Relaxed structures from a DFT study of Sn on S's site in HfS2 (P-3m1)

They can include metastable forms and reference structures, such as a clean host or a free molecule. Learned potentials proposed many of the starting structures, and made any amorphous part.

A periodic cell (Hf36S71Sn, charge +2, atomic moments summing to 1.2 μB), relaxed in r2SCAN+rVV10:
108
Lattice="10.8913 -6.2881 -5.8801 0 12.5762 -5.8801 10.8913 6.2881 5.8801" pbc="T T T"
Sn 10.646 8.209 -9.476
S 10.941 -2.138 -7.3
S 9.124 1.044 -7.311
S 12.769 1.035 -7.296
S 7.316 4.187 -7.326
S 10.948 4.22 -7.287
S 14.576 4.19 -7.31
S 5.497 7.337 -7.326
S 16.391 7.334 -7.313
S 9.189 7.373 -7.334
S 12.726 7.359 -7.287
S 10.95 10.447 -7.282
S 3.674 10.476 -7.303
S 7.34 10.471 -7.284
S 14.556 10.471 -7.286
S 18.214 10.469 -7.308
Hf 10.928 0.016 -5.874
Hf 5.488 3.129 -5.893
Hf 9.126 3.143 -5.883
Hf 12.757 3.138 -5.886
Hf 3.666 6.282 -5.894
Hf 7.263 6.257 -5.893
Hf 14.597 6.282 -5.887
Hf 5.498 9.425 -5.879
Hf 16.388 9.428 -5.875
Hf 3.684 12.558 -5.874
Hf 14.569 12.576 -5.872
Hf 7.295 0.034 -5.847
Hf 14.606 0.071 -5.826
Hf 10.977 6.27 -5.776
Hf 1.883 9.392 -5.845
Hf 12.775 9.444 -5.786
Hf 9.133 9.473 -5.775
S 9.129 -1.089 -4.48
S 12.754 -1.129 -4.489
S 5.504 5.243 -4.458
S 9.101 5.255 -4.452
S 7.317 8.349 -4.452
S 1.832 11.544 -4.473
S 20.035 11.559 -4.461
S 7.314 2.11 -4.432
S 10.941 2.088 -4.441
S 14.576 2.107 -4.419
S 12.789 5.225 -4.425
S 16.384 5.24 -4.439
S 3.693 8.373 -4.434
S 10.942 8.381 -4.384
S 14.592 8.365 -4.425
S 18.198 8.376 -4.425
S 5.488 11.528 -4.443
S 12.754 11.549 -4.417
S 16.398 11.532 -4.449
S 9.132 11.56 -4.417
S 20.033 1.054 -1.454
S 18.12 4.232 -1.472
S 3.79 4.251 -1.513
S 10.936 16.678 -1.469
S 9.131 1.05 -1.424
S 1.825 1.069 -1.413
S 5.494 1.067 -1.407
S 12.758 1.051 -1.429
S 16.382 1.061 -1.423
S 7.308 4.193 -1.415
S 10.945 4.193 -1.43
S 14.573 4.192 -1.414
S 5.497 7.326 -1.416
S 9.122 7.331 -1.423
S 12.763 7.33 -1.426
S 16.384 7.33 -1.427
S 7.315 10.477 -1.433
S 10.941 10.484 -1.428
S 14.572 10.476 -1.438
S 9.131 13.618 -1.417
S 12.75 13.62 -1.428
Hf 19.885 3.207 -0.174
Hf 2.067 3.265 -0.223
Hf 7.31 0.001 -0.001
Hf 10.953 0.022 0.001
Hf 18.183 -0.014 -0.028
Hf 16.351 3.148 0.038
Hf 9.155 3.153 0.006
Hf 12.761 3.151 0.013
Hf 7.329 6.296 0.031
Hf 10.945 6.295 0.009
Hf 14.565 6.294 0.025
Hf 5.518 9.446 0.002
Hf 9.134 9.429 0.007
Hf 12.754 9.429 -0.001
Hf 7.321 12.571 0.007
Hf 10.944 12.56 0.024
Hf 9.111 15.679 0.036
Hf 5.574 3.144 0.056
S 3.6 2.136 1.394
S 10.943 2.091 1.446
S 18.255 2.094 1.419
S 10.946 8.385 1.441
S 14.575 8.394 1.445
S 12.769 11.521 1.445
S 7.322 2.092 1.463
S 14.57 2.092 1.459
S 5.499 5.246 1.464
S 9.137 5.237 1.451
S 12.754 5.241 1.451
S 16.391 5.24 1.458
S 7.315 8.392 1.45
S 9.125 11.521 1.45
S 10.94 14.665 1.459
Hf 10.93 6.135 5.72

A periodic cell (Hf36S71Sn, charge +4), relaxed in r2SCAN+rVV10:
108
Lattice="10.8913 -6.2881 -5.8801 0 12.5762 -5.8801 10.8913 6.2881 5.8801" pbc="T T T"
Sn 10.855 8.405 -8.906
S 10.849 -2.138 -7.254
S 9.021 1.053 -7.252
S 12.68 1.054 -7.254
S 7.222 4.211 -7.272
S 14.481 4.211 -7.273
S 5.407 7.354 -7.274
S 9.094 7.386 -7.273
S 12.609 7.385 -7.271
S 16.295 7.352 -7.272
S 10.851 10.43 -7.269
S 3.571 10.488 -7.252
S 18.129 10.488 -7.253
S 10.85 4.244 -7.231
S 7.251 10.477 -7.235
S 14.448 10.479 -7.23
Hf 16.325 3.148 -5.859
Hf 18.137 6.286 -5.856
Hf 10.852 0.017 -5.848
Hf 7.177 0.084 -5.776
Hf 14.525 0.084 -5.782
Hf 9.038 3.146 -5.841
Hf 12.664 3.147 -5.842
Hf 7.132 6.255 -5.826
Hf 14.571 6.253 -5.826
Hf 1.813 9.378 -5.773
Hf 19.888 9.38 -5.773
Hf 5.396 9.458 -5.843
Hf 16.307 9.456 -5.84
Hf 3.589 12.591 -5.849
Hf 7.206 12.592 -5.843
Hf 14.494 12.596 -5.84
Hf 18.111 12.589 -5.847
Hf 10.851 6.251 -5.676
Hf 8.989 9.473 -5.677
Hf 12.713 9.472 -5.674
S 9.037 -1.124 -4.447
S 12.667 -1.124 -4.449
S 7.213 2.13 -4.38
S 10.852 2.09 -4.403
S 14.487 2.129 -4.383
S 16.305 5.249 -4.402
S 5.398 5.252 -4.401
S 8.992 5.261 -4.389
S 12.71 5.261 -4.388
S 3.607 8.386 -4.379
S 7.201 8.361 -4.387
S 14.5 8.359 -4.385
S 18.096 8.384 -4.378
S 1.696 11.593 -4.447
S 5.386 11.554 -4.403
S 9.058 11.576 -4.388
S 12.641 11.577 -4.387
S 16.314 11.554 -4.402
S 20.007 11.594 -4.446
S 10.849 8.4 -4.333
S 3.714 4.279 -1.486
S 17.985 4.279 -1.481
S 10.85 16.634 -1.475
S 1.727 1.092 -1.378
S 5.402 1.079 -1.375
S 9.034 1.06 -1.395
S 12.665 1.058 -1.393
S 16.299 1.08 -1.371
S 19.973 1.092 -1.377
S 7.211 4.216 -1.388
S 10.852 4.216 -1.409
S 14.492 4.215 -1.383
S 5.408 7.338 -1.386
S 9.03 7.349 -1.387
S 12.672 7.349 -1.383
S 16.294 7.339 -1.381
S 7.229 10.492 -1.403
S 10.851 10.505 -1.382
S 14.473 10.493 -1.403
S 9.049 13.646 -1.376
S 12.654 13.645 -1.377
Hf 1.998 3.289 -0.204
Hf 19.7 3.289 -0.203
Hf 10.85 18.621 -0.213
Hf 9.041 3.189 0.019
Hf 12.66 3.188 0.02
Hf 10.849 6.315 0.043
Hf 9.048 9.44 0.046
Hf 12.655 9.443 0.047
Hf 16.268 9.439 0.022
Hf 14.459 12.575 0.024
Hf 10.849 0.116 0.051
Hf 5.485 3.161 0.095
Hf 16.216 3.162 0.102
Hf 7.243 6.315 0.074
Hf 14.46 6.315 0.077
Hf 10.852 12.568 0.081
S 3.51 2.155 1.432
S 18.192 2.154 1.435
S 7.239 2.106 1.494
S 10.849 2.12 1.472
S 14.46 2.109 1.499
S 9.044 5.244 1.486
S 12.654 5.245 1.486
S 5.412 5.258 1.503
S 16.289 5.259 1.51
S 7.217 8.411 1.488
S 10.852 8.396 1.483
S 14.484 8.412 1.489
S 9.022 11.537 1.491
S 12.681 11.539 1.492
S 10.85 14.681 1.512

A periodic cell (Hf36S71Sn, charge +3, atomic moments summing to 0.6 μB), relaxed in r2SCAN+rVV10:
108
Lattice="10.8913 -6.2881 -5.8801 0 12.5762 -5.8801 10.8913 6.2881 5.8801" pbc="T T T"
Sn 10.908 8.129 -9.163
S 10.911 -2.152 -7.262
S 9.088 1.045 -7.272
S 12.734 1.045 -7.27
S 7.291 4.192 -7.3
S 10.912 4.229 -7.265
S 14.535 4.193 -7.302
S 5.472 7.352 -7.301
S 9.167 7.39 -7.316
S 12.652 7.389 -7.317
S 16.35 7.351 -7.304
S 3.642 10.481 -7.276
S 7.314 10.481 -7.254
S 14.507 10.48 -7.254
S 18.183 10.481 -7.276
S 10.911 10.463 -7.237
Hf 10.911 0.003 -5.855
Hf 9.107 3.144 -5.864
Hf 12.718 3.147 -5.866
Hf 5.445 3.152 -5.879
Hf 3.631 6.296 -5.876
Hf 7.216 6.256 -5.868
Hf 14.605 6.257 -5.871
Hf 5.47 9.445 -5.856
Hf 16.354 9.444 -5.857
Hf 3.653 12.566 -5.857
Hf 7.273 12.584 -5.852
Hf 14.55 12.585 -5.854
Hf 18.17 12.566 -5.858
Hf 7.244 0.077 -5.8
Hf 14.576 0.074 -5.799
Hf 1.856 9.394 -5.804
Hf 19.968 9.393 -5.805
Hf 10.91 6.264 -5.731
Hf 9.093 9.497 -5.727
Hf 12.728 9.494 -5.73
S 9.092 -1.125 -4.462
S 12.727 -1.127 -4.461
S 7.283 2.123 -4.404
S 10.914 2.083 -4.42
S 14.538 2.123 -4.404
S 5.473 5.248 -4.433
S 16.348 5.248 -4.435
S 9.061 5.254 -4.42
S 12.761 5.256 -4.421
S 3.673 8.377 -4.407
S 7.285 8.351 -4.431
S 10.911 8.383 -4.351
S 14.538 8.351 -4.433
S 18.151 8.378 -4.407
S 5.452 11.539 -4.414
S 16.371 11.539 -4.417
S 20.006 11.549 -4.426
S 1.815 11.551 -4.425
S 9.099 11.576 -4.379
S 12.724 11.575 -4.383
S 3.765 4.256 -1.49
S 18.056 4.26 -1.493
S 1.787 1.072 -1.379
S 5.466 1.068 -1.383
S 9.095 1.056 -1.398
S 12.727 1.055 -1.4
S 16.356 1.07 -1.384
S 20.035 1.073 -1.379
S 7.276 4.201 -1.39
S 10.91 4.198 -1.404
S 14.544 4.201 -1.39
S 5.463 7.328 -1.4
S 9.091 7.339 -1.396
S 12.732 7.338 -1.396
S 16.358 7.331 -1.401
S 7.282 10.483 -1.419
S 10.911 10.492 -1.399
S 14.539 10.483 -1.42
S 9.103 13.631 -1.4
S 12.719 13.632 -1.398
S 10.912 16.679 -1.43
Hf 2.049 3.269 -0.2
Hf 19.773 3.269 -0.2
Hf 10.911 18.697 -0.111
Hf 10.91 0.051 0.029
Hf 9.108 3.161 0.032
Hf 12.711 3.16 0.032
Hf 10.911 6.305 0.036
Hf 5.486 9.438 0
Hf 9.099 9.438 0.027
Hf 12.722 9.437 0.027
Hf 7.299 12.586 0.004
Hf 5.544 3.147 0.082
Hf 16.279 3.15 0.08
Hf 7.297 6.303 0.058
Hf 14.526 6.304 0.059
Hf 10.91 12.567 0.052
S 3.567 2.142 1.425
S 18.254 2.141 1.425
S 7.29 2.096 1.494
S 10.91 2.109 1.476
S 14.533 2.098 1.491
S 5.468 5.249 1.488
S 9.101 5.243 1.476
S 12.721 5.243 1.475
S 16.354 5.25 1.489
S 7.27 8.405 1.467
S 10.911 8.395 1.462
S 14.552 8.405 1.467
S 9.079 11.537 1.465
S 12.741 11.536 1.465
S 10.912 14.668 1.492

A periodic cell (Hf18S35Sn, charge +1, atomic moments summing to 0.6 μB), relaxed in r2SCAN+rVV10:
54
Lattice="10.8913 0 0 5.4457 9.4321 0 0 0 11.7602" pbc="T T T"
Hf 3.631 6.275 0.026
Hf 7.271 6.275 0.044
Hf 10.895 6.285 0.02
Hf 5.445 3.115 0.068
S 3.589 2.068 1.43
S 7.332 2.061 1.437
S 9.109 5.214 1.44
S 12.719 5.194 1.409
S 7.272 8.388 1.415
S 10.912 8.377 1.424
S 14.549 8.383 1.403
S 5.45 5.221 1.462
Sn 10.968 1.941 2.121
S 1.727 1.11 4.402
S 5.43 1.086 4.411
S 3.6 4.207 4.442
S 5.426 7.381 4.449
S 9.054 7.352 4.41
S 12.7 7.357 4.422
S 9.09 1.097 4.455
S 7.263 4.205 4.454
S 10.865 4.185 4.452
Hf 3.635 0.018 5.82
Hf 7.239 0.02 5.84
Hf 10.88 6.316 5.84
Hf 10.866 0.008 5.941
Hf 5.427 3.178 5.865
Hf 12.69 3.186 5.925
Hf 7.245 6.31 5.855
Hf 14.514 6.3 5.862
Hf 9.047 3.177 5.952
S 3.616 2.091 7.282
S 7.223 2.099 7.309
S 10.884 2.12 7.345
S 5.43 5.264 7.301
S 9.067 5.294 7.312
S 12.679 5.285 7.307
S 7.273 8.418 7.288
S 10.858 8.417 7.268
S 14.475 8.403 7.305
S 1.826 1.033 10.299
S 5.466 1.054 10.336
S 9.113 1.058 10.331
S 3.714 4.183 10.306
S 7.24 4.175 10.329
S 10.898 4.15 10.336
S 5.473 7.238 10.285
S 9.088 7.303 10.324
S 12.725 7.306 10.316
Hf 1.903 3.172 11.613
Hf 5.466 9.3 11.602
Hf 8.994 3.194 11.678
Hf 9.096 9.393 11.743
Hf 12.724 9.397 11.718

A periodic cell (Hf18S35Sn, charge +4), relaxed in HSE06:
54
Lattice="10.8913 0 0 5.4457 9.4321 0 0 0 11.7602" pbc="T T T"
Hf 5.469 3.145 0.117
Hf 7.301 6.31 0.143
Hf 14.524 6.314 0.125
S 3.551 2.137 1.419
S 7.394 2.129 1.406
S 9.126 5.138 1.404
S 12.694 5.157 1.42
S 10.911 8.399 1.417
S 7.188 8.481 1.394
S 14.617 8.489 1.403
S 5.461 5.255 1.516
Sn 10.877 2.098 2.769
S 1.728 1.091 4.392
S 5.437 1.056 4.362
S 9.151 1.087 4.392
S 10.887 4.099 4.394
S 3.581 4.159 4.44
S 7.296 4.16 4.439
S 9.065 7.325 4.362
S 12.708 7.322 4.363
S 5.438 7.377 4.437
Hf 5.437 3.155 5.827
Hf 3.637 6.273 5.821
Hf 7.244 6.276 5.814
Hf 10.887 6.326 5.787
Hf 9.111 9.405 5.78
Hf 12.649 9.399 5.782
Hf 1.853 3.164 6.019
Hf 9.021 3.164 6.014
Hf 5.438 9.373 6.012
S 10.882 8.379 7.222
S 3.65 2.027 7.28
S 7.232 2.027 7.274
S 5.439 5.236 7.265
S 9.109 5.286 7.278
S 12.663 5.287 7.281
S 7.32 8.389 7.275
S 14.448 8.391 7.271
S 10.885 2.089 7.351
S 1.793 1.095 10.328
S 5.459 1.113 10.35
S 9.12 1.083 10.305
S 10.914 4.156 10.327
S 3.768 4.276 10.283
S 7.145 4.283 10.274
S 5.463 7.19 10.278
S 12.761 7.321 10.35
S 9.056 7.328 10.36
Hf 2.02 3.271 11.528
Hf 8.907 3.267 11.499
Hf 5.458 9.233 11.491
Hf 3.662 0.011 11.736
Hf 7.264 0.005 11.723
Hf 10.911 6.317 11.738

A periodic cell (Hf18S35Sn, charge +3, net moment 1 μB), relaxed in HSE06:
54
Lattice="10.8913 0 0 5.4457 9.4321 0 0 0 11.7602" pbc="T T T"
Hf 10.935 6.316 0
Hf 5.489 3.147 0.124
Hf 3.674 6.327 0.134
Hf 7.308 6.332 0.138
S 3.567 2.131 1.418
S 7.425 2.128 1.415
S 9.151 5.149 1.407
S 12.71 5.147 1.419
S 10.935 8.402 1.427
S 7.235 8.5 1.407
S 14.626 8.503 1.42
S 5.49 5.258 1.533
Sn 10.812 1.972 2.656
S 5.409 1.031 4.383
S 1.694 1.071 4.4
S 9.103 1.065 4.433
S 10.849 4.091 4.435
S 9.031 7.311 4.375
S 12.678 7.311 4.381
S 3.566 4.148 4.451
S 7.258 4.144 4.459
S 5.409 7.355 4.452
Hf 7.223 6.261 5.832
Hf 10.855 6.282 5.787
Hf 14.492 6.258 5.838
Hf 9.075 9.389 5.801
Hf 12.62 9.38 5.816
Hf 5.407 3.124 5.851
Hf 9.011 3.151 6.015
Hf 12.696 3.152 5.994
Hf 16.296 9.365 6.007
S 10.842 8.353 7.241
S 3.608 2.017 7.285
S 7.204 2.017 7.293
S 5.41 5.217 7.276
S 9.069 5.274 7.301
S 12.641 5.269 7.292
S 7.282 8.371 7.289
S 14.428 8.366 7.292
S 10.862 2.071 7.362
S 1.843 1.088 10.299
S 9.128 1.082 10.294
S 10.938 4.171 10.318
S 3.795 4.28 10.302
S 7.177 4.274 10.297
S 5.481 7.213 10.317
S 5.487 1.116 10.361
S 9.089 7.33 10.361
S 12.787 7.324 10.362
Hf 2.031 3.26 11.523
Hf 8.955 3.264 11.515
Hf 5.49 9.307 11.503
Hf 3.685 0.003 11.747
Hf 7.29 0.001 11.73

A periodic cell (Hf18S35Sn, charge +2, net moment 2 μB), relaxed in HSE06:
54
Lattice="10.8913 0 0 5.4457 9.4321 0 0 0 11.7602" pbc="T T T"
Hf 10.902 6.305 0
Hf 5.415 3.134 0.09
Hf 7.257 6.327 0.092
Hf 14.51 6.292 0.082
S 3.587 2.068 1.449
S 7.367 2.114 1.419
S 9.101 5.168 1.408
S 12.686 5.197 1.431
S 7.26 8.433 1.439
S 10.9 8.389 1.427
S 14.551 8.431 1.426
S 5.444 5.241 1.498
Sn 11.112 1.896 2.346
S 1.728 1.102 4.371
S 5.44 1.07 4.382
S 9.115 1.088 4.439
S 10.877 4.132 4.424
S 3.598 4.181 4.436
S 7.276 4.18 4.447
S 9.06 7.334 4.378
S 12.714 7.334 4.385
S 5.436 7.373 4.44
Hf 7.247 0.001 5.801
Hf 3.632 6.284 5.841
Hf 7.252 6.291 5.843
Hf 10.887 6.292 5.793
Hf 9.12 9.413 5.814
Hf 5.435 3.158 5.856
Hf 9.05 3.157 5.965
Hf 12.702 3.186 5.955
Hf 16.295 9.411 5.964
S 10.879 8.385 7.245
S 3.62 2.056 7.277
S 7.227 2.064 7.301
S 5.439 5.249 7.291
S 9.088 5.284 7.298
S 12.679 5.286 7.299
S 7.293 8.415 7.274
S 14.466 8.381 7.303
S 10.897 2.097 7.355
S 1.805 1.058 10.305
S 5.458 1.083 10.337
S 9.12 1.073 10.335
S 10.898 4.146 10.339
S 3.712 4.218 10.324
S 7.156 4.24 10.278
S 5.462 7.243 10.309
S 9.062 7.312 10.331
S 12.733 7.323 10.329
Hf 1.916 3.194 11.62
Hf 8.895 3.263 11.558
Hf 5.454 9.305 11.601
Hf 9.102 9.416 11.717
Hf 12.709 9.421 11.742

A periodic cell (Hf18S35Sn, charge +1, net moment 1 μB), relaxed in HSE06:
54
Lattice="10.8913 0 0 5.4457 9.4321 0 0 0 11.7602" pbc="T T T"
Hf 10.918 6.287 0.018
Hf 9.115 9.387 0.002
Hf 5.542 3.133 0.082
Hf 3.713 6.314 0.07
Hf 7.309 6.277 0.071
S 3.593 2.098 1.415
S 9.141 5.219 1.432
S 12.733 5.157 1.411
S 7.303 8.39 1.428
S 10.939 8.375 1.424
S 14.534 8.399 1.442
S 7.341 2.035 1.453
S 5.49 5.226 1.505
Sn 10.554 1.795 2.183
S 1.725 1.102 4.434
S 5.407 1.081 4.395
S 9.116 1.105 4.415
S 3.58 4.205 4.449
S 7.251 4.209 4.45
S 10.857 4.17 4.438
S 12.681 7.35 4.395
S 9.036 7.352 4.393
S 5.416 7.383 4.452
Hf 3.595 0.02 5.804
Hf 7.188 0 5.816
Hf 7.233 6.319 5.845
Hf 10.857 6.308 5.81
Hf 5.416 3.174 5.857
Hf 9.046 3.201 5.942
Hf 12.678 3.183 5.935
Hf 14.492 6.313 5.856
Hf 10.883 0.009 5.959
S 10.856 8.409 7.248
S 3.611 2.087 7.284
S 7.228 2.079 7.271
S 10.855 2.117 7.35
S 5.418 5.266 7.286
S 9.06 5.299 7.304
S 12.657 5.296 7.297
S 7.271 8.404 7.307
S 14.45 8.42 7.279
S 9.132 1.044 10.317
S 5.473 1.067 10.341
S 3.769 4.215 10.278
S 7.236 4.188 10.329
S 5.473 7.237 10.311
S 9.105 7.306 10.316
S 12.768 7.288 10.329
S 1.821 1.065 10.35
S 10.937 4.131 10.355
Hf 2.052 3.251 11.578
Hf 5.501 9.305 11.618
Hf 9.039 3.194 11.654
Hf 12.731 9.392 11.687

A periodic cell (Hf18S35Sn, net moment 2 μB), relaxed in HSE06:
54
Lattice="10.8913 0 0 5.4457 9.4321 0 0 0 11.7602" pbc="T T T"
Hf 5.447 3.124 0.021
Hf 7.259 6.275 0.014
Hf 10.881 6.281 0.011
Hf 14.514 6.278 0.01
S 3.587 2.069 1.415
S 7.266 2.063 1.433
S 5.438 5.234 1.448
S 9.077 5.25 1.439
S 12.703 5.214 1.417
S 7.21 8.422 1.382
S 10.891 8.379 1.424
S 14.57 8.425 1.371
Sn 10.86 2.051 2.033
S 5.458 1.073 4.42
S 3.627 4.206 4.449
S 9.089 7.356 4.422
S 12.727 7.354 4.422
S 1.784 1.091 4.454
S 9.137 1.095 4.466
S 7.297 4.203 4.453
S 10.9 4.184 4.473
S 5.459 7.377 4.451
Hf 3.644 0.023 5.846
Hf 7.273 0.02 5.842
Hf 0.012 0.009 5.946
Hf 5.46 3.17 5.865
Hf 12.722 3.175 5.934
Hf 3.651 6.307 5.872
Hf 7.276 6.31 5.862
Hf 10.91 6.311 5.857
Hf 9.087 3.174 5.951
S 3.662 2.102 7.308
S 7.25 2.096 7.312
S 5.464 5.257 7.301
S 9.091 5.291 7.325
S 12.721 5.285 7.321
S 7.301 8.396 7.316
S 10.903 8.411 7.288
S 14.506 8.395 7.318
S 10.909 2.117 7.361
S 1.87 1.041 10.242
S 5.439 1.053 10.314
S 9.034 1.064 10.271
S 3.656 4.186 10.309
S 7.241 4.172 10.319
S 10.876 4.175 10.328
S 5.448 7.239 10.255
S 9.073 7.308 10.309
S 12.702 7.31 10.314
Hf 5.446 9.375 11.513
Hf 1.844 3.138 11.669
Hf 9.039 3.164 11.728
Hf 9.069 9.396 11.735
Hf 12.699 9.411 11.721

A periodic cell (Hf18S35Sn, charge -1, net moment 1 μB), relaxed in HSE06:
54
Lattice="10.8913 0 0 5.4457 9.4321 0 0 0 11.7602" pbc="T T T"
Hf 12.649 3.098 0.002
Hf 10.892 6.268 0.014
Hf 9.076 9.401 0.009
S 3.638 2.068 1.433
S 7.298 2.083 1.411
S 5.45 5.223 1.426
S 12.711 5.234 1.434
S 9.079 5.257 1.429
S 7.28 8.347 1.414
S 10.916 8.377 1.426
S 14.557 8.383 1.396
Sn 10.888 2.045 2.007
S 5.445 1.082 4.416
S 12.722 7.349 4.423
S 9.071 7.351 4.422
S 1.75 1.09 4.468
S 9.155 1.1 4.474
S 3.612 4.216 4.465
S 7.29 4.216 4.468
S 10.891 4.188 4.475
S 5.449 7.383 4.471
Hf 3.627 0.024 5.825
Hf 7.276 0.026 5.812
Hf 5.449 3.177 5.868
Hf 12.705 3.172 5.941
Hf 7.266 6.325 5.88
Hf 10.897 6.321 5.86
Hf 14.532 6.319 5.891
Hf 0.012 0.019 5.972
Hf 9.083 3.177 5.951
S 3.656 2.097 7.297
S 7.239 2.094 7.295
S 5.455 5.262 7.308
S 9.087 5.295 7.326
S 12.702 5.288 7.319
S 7.302 8.395 7.331
S 10.895 8.418 7.272
S 14.483 8.398 7.321
S 10.898 2.125 7.375
S 1.863 1.028 10.298
S 5.453 1.035 10.326
S 9.07 1.033 10.306
S 3.623 4.16 10.33
S 7.251 4.175 10.299
S 10.908 4.209 10.301
S 5.451 7.283 10.28
S 9.097 7.321 10.313
S 12.714 7.316 10.318
Hf 5.473 9.37 11.645
Hf 9.069 3.165 11.699
Hf 7.266 6.264 11.733
Hf 12.728 9.413 11.733
Hf 5.427 3.125 11.758
Hf 3.625 6.245 11.75

A periodic cell (Hf18S35Sn, charge -2), relaxed in HSE06:
54
Lattice="10.8913 0 0 5.4457 9.4321 0 0 0 11.7602" pbc="T T T"
Hf 9.06 3.139 0.004
Hf 12.674 3.1 0.026
Hf 10.891 6.25 0.014
Hf 9.071 9.408 -0.001
S 3.676 2.048 1.424
S 7.248 2.07 1.417
S 5.449 5.22 1.409
S 9.062 5.268 1.435
S 12.714 5.261 1.432
S 7.29 8.33 1.417
S 10.904 8.369 1.419
S 14.524 8.36 1.412
Sn 10.915 2.083 1.964
S 1.747 1.103 4.446
S 5.44 1.098 4.396
S 9.193 1.129 4.423
S 12.733 7.346 4.403
S 9.062 7.351 4.41
S 3.613 4.216 4.458
S 7.288 4.221 4.457
S 10.893 4.196 4.462
S 5.449 7.378 4.458
Hf 3.625 0.026 5.805
Hf 7.299 0.04 5.756
Hf 10.899 6.326 5.845
Hf 10.897 0.024 5.948
Hf 5.451 3.179 5.859
Hf 9.086 3.17 5.936
Hf 12.697 3.169 5.931
Hf 7.268 6.323 5.878
Hf 14.53 6.319 5.885
S 10.909 8.432 7.242
S 3.653 2.098 7.285
S 7.237 2.085 7.269
S 5.454 5.264 7.303
S 9.096 5.297 7.32
S 12.693 5.288 7.311
S 7.303 8.398 7.319
S 14.477 8.4 7.296
S 10.898 2.124 7.369
S 1.839 1.031 10.316
S 5.447 1.014 10.306
S 9.065 1.032 10.321
S 3.63 4.17 10.322
S 7.274 4.159 10.301
S 10.901 4.175 10.331
S 5.443 7.32 10.292
S 9.094 7.314 10.303
S 12.692 7.315 10.308
Hf 5.425 3.126 11.732
Hf 3.625 6.251 11.732
Hf 7.262 6.266 11.709
Hf 5.456 9.393 11.72
Hf 12.723 9.412 11.74

A periodic cell (Hf18S35Sn, charge +2), relaxed in HSE06:
54
Lattice="10.8913 0 0 5.4457 9.4321 0 0 0 11.7602" pbc="T T T"
Hf 10.94 6.266 0.016
Hf 5.526 3.095 0.121
Hf 3.715 6.268 0.078
Hf 7.329 6.26 0.096
S 3.606 2.075 1.44
S 12.745 5.144 1.423
S 10.951 8.354 1.431
S 7.375 2.036 1.478
S 5.503 5.199 1.516
S 9.17 5.202 1.471
S 7.368 8.341 1.47
S 14.515 8.318 1.468
Sn 10.758 1.575 2.352
S 5.396 1.125 4.349
S 1.64 1.172 4.324
S 9.111 1.155 4.355
S 3.561 4.234 4.43
S 7.229 4.23 4.434
S 10.832 4.196 4.42
S 5.395 7.422 4.432
S 9.002 7.373 4.357
S 12.672 7.375 4.358
Hf 3.609 0.038 5.743
Hf 7.161 0.022 5.766
Hf 5.395 3.205 5.838
Hf 7.201 6.334 5.825
Hf 10.838 6.337 5.753
Hf 14.479 6.336 5.826
Hf 12.654 3.25 5.933
Hf 9.024 3.254 5.946
Hf 10.833 0.028 5.953
S 3.565 2.09 7.231
S 7.216 2.088 7.235
S 7.263 8.468 7.244
S 10.824 8.451 7.19
S 10.839 2.148 7.33
S 5.39 5.29 7.274
S 9.047 5.348 7.283
S 12.629 5.343 7.273
S 14.415 8.46 7.253
S 3.791 4.17 10.288
S 5.513 7.205 10.336
S 9.121 7.287 10.322
S 12.786 7.281 10.33
S 1.796 1.035 10.409
S 5.502 1.049 10.357
S 9.214 1.048 10.445
S 10.939 4.1 10.383
S 7.269 4.157 10.359
Hf 2.053 3.237 11.6
Hf 9.019 3.216 11.714
Hf 5.519 9.218 11.706
Hf 9.135 9.367 11.749
Hf 12.749 9.363 11.72

A periodic cell (Hf18S35Sn, charge +4), relaxed in DD-RSH-CAM:
54
Lattice="10.8913 0 0 5.4457 9.4321 0 0 0 11.7602" pbc="T T T"
Hf 5.466 3.14 0.127
Hf 7.298 6.326 0.149
Hf 14.529 6.317 0.129
S 3.548 2.135 1.431
S 7.396 2.131 1.416
S 9.121 5.134 1.398
S 12.696 5.153 1.421
S 10.911 8.406 1.411
S 7.184 8.492 1.41
S 14.621 8.494 1.408
S 5.465 5.255 1.521
Sn 10.878 2.098 2.775
S 1.73 1.087 4.389
S 5.436 1.054 4.36
S 9.149 1.086 4.39
S 10.887 4.102 4.395
S 3.577 4.157 4.438
S 7.298 4.159 4.433
S 9.064 7.325 4.353
S 12.702 7.322 4.357
S 5.44 7.377 4.436
Hf 5.438 3.158 5.824
Hf 3.634 6.273 5.817
Hf 7.25 6.275 5.811
Hf 10.882 6.328 5.784
Hf 9.109 9.4 5.777
Hf 12.651 9.397 5.78
Hf 1.85 3.159 6.018
Hf 9.021 3.163 6.015
Hf 5.438 9.375 6.013
S 10.882 8.379 7.222
S 3.65 2.024 7.275
S 7.231 2.025 7.274
S 5.441 5.24 7.266
S 9.111 5.284 7.279
S 12.658 5.285 7.276
S 7.319 8.386 7.275
S 14.449 8.389 7.272
S 10.884 2.091 7.355
S 1.793 1.095 10.315
S 9.127 1.077 10.295
S 10.916 4.152 10.322
S 3.769 4.276 10.285
S 7.147 4.286 10.287
S 5.461 7.192 10.271
S 5.454 1.109 10.353
S 9.058 7.334 10.361
S 12.763 7.327 10.354
Hf 2.02 3.263 11.528
Hf 8.914 3.254 11.5
Hf 5.464 9.234 11.489
Hf 3.649 0.016 11.739
Hf 7.271 0.014 11.722
Hf 10.911 6.314 11.737
